Monoclinic Sr2SbSnAs from first principles

The starting structure is a calculated one from the Alexandria database (agm005001687).

Method
The geometry is from r2SCAN (our DFT code, 500 eV cutoff) under symmetry constraints. Single-point runs followed with G0W0@r2SCAN (VASP).

Computing times, on virtual CPUs of a shared AMD EPYC server
Method | k-points | One run
r2SCAN (our DFT code) | 4×6×3 | 1.9 min on 1 CPU
rMS-RPBEl (VASP) | 4×6×3 | not given
r2SCAN+D3(BJ) (VASP) | 4×6×3 | not given
HSE06 (our DFT code) | 2×3×2 | 78 s on 1 CPU
HISS (our DFT code) | 2×3×2 | 78 s on 1 CPU
G0W0@r2SCAN (VASP) | 2×3×1 | not given
evGW@r2SCAN (VASP) | 2×3×1 | not given
One run is the wall time to compute the 10-atom cell from scratch, at fixed geometry with those k-points, plus any analysis of its bands, orbitals and charges, which differs between methods.

The G0W0@r2SCAN gap is rough, as its basis and k-mesh aren't fully converged. Spin-orbit coupling is left out of the properties listed below, though the crystal holds Sb. For the thermal conductivity, force constants were fitted to randomly displaced supercells, with k-meshes of their own, for the phonons' Boltzmann equation with three-phonon, four-phonon and isotope scattering. The crystal is perfect, ordered and at its 0 K volume, and conduction and scattering by electrons are left out. With r2SCAN or PBEsol, half of about 90 measured crystals came within a fifth and nine in ten within a factor of 2, not counting the softest and most anharmonic, for which no value is given. Heat that tunnels between modes is added, by Wigner's formula. A random alloy can conduct several times less than an ordered one, and tens of times less if its masses differ widely. A learned potential lacks long-range dipole forces, and is typically 10 to 25% from DFT.

Structure
The crystal is monoclinic (P21/m). Its primitive cell in fractional coordinates:
a, b, c = 7.125, 4.514, 11.288 Å; α, β, γ = 90°, 107.27°, 90°
As 0.9805 0.75 0.8171
As 0.0195 0.25 0.1829
Sr 0.1618 0.75 0.3785
Sr 0.8382 0.25 0.6215
Sr 0.7787 0.75 0.0179
Sr 0.2213 0.25 0.9821
Sn 0.3386 0.75 0.7791
Sn 0.6614 0.25 0.2209
Sb 0.6622 0.75 0.3824
Sb 0.3378 0.25 0.6176

Properties
Method | Band gap (eV) | Formation energy (eV/atom) | Volume per atom (Å³) | Mean lattice thermal conductivity at 300 K (W/(m K))
r2SCAN | 0.49 | −0.951 | 34.67 | 1.70
G0W0@r2SCAN | 0.87 | n/a | n/a | n/a

In r2SCAN the gap is indirect; the valence edge is mainly Sb p and As p. evGW@r2SCAN tends to overestimate gaps. The self-consistent evGW@r2SCAN in the program VASP gives a band gap of 0.97 eV. Local-orbital rev-vdW-DF2 in the program CP2K disagrees on the band gap, giving 0.16 eV.

Stability
At 0 K, r2SCAN finds no imaginary vibration at the zone centre.